Relaxed structures: ZrS3

Hydrostatic pressure was applied to ZrS3. The atoms and the lattice relaxed at each pressure.

ZrS3 (Cmcm), unstable to distortion according to a learned potential, relaxed in optB86b-vdW (VASP):
{"group": "Cmcm", "cell": {"a": 5.126, "b": 18.144, "c": 3.624}, "sites": [["S", "4c", 0, 0.2772, 0.25], ["S", "8g", 0.2039, 0.0872, 0.25], ["Zr", "4c", 0, 0.1737, 0.75]]}

ZrS3 (Cmcm), at 1.5 GPa, relaxed in HSE06+D3 (VASP):
{"group": "Cmcm", "cell": {"a": 5.069, "b": 17.992, "c": 3.602}, "sites": [["S", "4c", 0, 0.2769, 0.25], ["S", "8g", 0.2022, 0.0872, 0.25], ["Zr", "4c", 0, 0.1735, 0.75]]}

ZrS3 (Cmcm), at 1.5 GPa, relaxed in rev-vdW-DF2 (Quantum ESPRESSO):
{"group": "Cmcm", "cell": {"a": 5.077, "b": 17.799, "c": 3.609}, "sites": [["S", "4c", 0, 0.2777, 0.25], ["S", "8g", 0.2069, 0.0843, 0.25], ["Zr", "4c", 0, 0.1722, 0.75]]}

ZrS3 (Cmcm), at 1.5 GPa, relaxed in r2SCAN+D3(BJ) (VASP):
{"group": "Cmcm", "cell": {"a": 5.081, "b": 17.822, "c": 3.615}, "sites": [["S", "4c", 0, 0.2773, 0.25], ["S", "8g", 0.2029, 0.085, 0.25], ["Zr", "4c", 0, 0.1726, 0.75]]}

ZrS3 (Cmcm), at 1.5 GPa, relaxed in optB86b-vdW (VASP):
{"group": "Cmcm", "cell": {"a": 5.077, "b": 17.785, "c": 3.605}, "sites": [["S", "4c", 0, 0.2778, 0.25], ["S", "8g", 0.206, 0.0843, 0.25], ["Zr", "4c", 0, 0.1723, 0.75]]}

ZrS3 (Cmcm), at 3 GPa, relaxed in HSE06+D3 (VASP):
{"group": "Cmcm", "cell": {"a": 5.027, "b": 17.669, "c": 3.585}, "sites": [["S", "4c", 0, 0.2775, 0.25], ["S", "8g", 0.2039, 0.0846, 0.25], ["Zr", "4c", 0, 0.1722, 0.75]]}

ZrS3 (Cmcm), at 3 GPa, relaxed in rev-vdW-DF2 (Quantum ESPRESSO):
{"group": "Cmcm", "cell": {"a": 5.035, "b": 17.553, "c": 3.591}, "sites": [["S", "4c", 0, 0.2782, 0.75], ["S", "8g", 0.2088, 0.0824, 0.75], ["Zr", "4c", 0, 0.1712, 0.25]]}

ZrS3 (Cmcm), at 3 GPa, relaxed in r2SCAN+D3(BJ) (VASP):
{"group": "Cmcm", "cell": {"a": 5.039, "b": 17.581, "c": 3.599}, "sites": [["S", "4c", 0, 0.2778, 0.75], ["S", "8g", 0.2047, 0.0831, 0.75], ["Zr", "4c", 0, 0.1716, 0.25]]}

ZrS3 (Cmcm), at 3 GPa, relaxed in optB86b-vdW (VASP):
{"group": "Cmcm", "cell": {"a": 5.035, "b": 17.543, "c": 3.587}, "sites": [["S", "4c", 0, 0.2783, 0.25], ["S", "8g", 0.2079, 0.0824, 0.25], ["Zr", "4c", 0, 0.1713, 0.75]]}

ZrS3 (Cmcm), at 4.5 GPa, relaxed in HSE06+D3 (VASP):
{"group": "Cmcm", "cell": {"a": 4.99, "b": 17.443, "c": 3.569}, "sites": [["S", "4c", 0, 0.2779, 0.25], ["S", "8g", 0.2055, 0.0828, 0.25], ["Zr", "4c", 0, 0.1713, 0.75]]}

ZrS3 (Cmcm), at 4.5 GPa, relaxed in rev-vdW-DF2 (Quantum ESPRESSO):
{"group": "Cmcm", "cell": {"a": 4.998, "b": 17.367, "c": 3.574}, "sites": [["S", "4c", 0, 0.2786, 0.75], ["S", "8g", 0.2105, 0.081, 0.75], ["Zr", "4c", 0, 0.1705, 0.25]]}

ZrS3 (Cmcm), at 4.5 GPa, relaxed in optB86b-vdW (VASP):
{"group": "Cmcm", "cell": {"a": 4.998, "b": 17.359, "c": 3.57}, "sites": [["S", "4c", 0, 0.2787, 0.25], ["S", "8g", 0.2095, 0.081, 0.25], ["Zr", "4c", 0, 0.1706, 0.75]]}
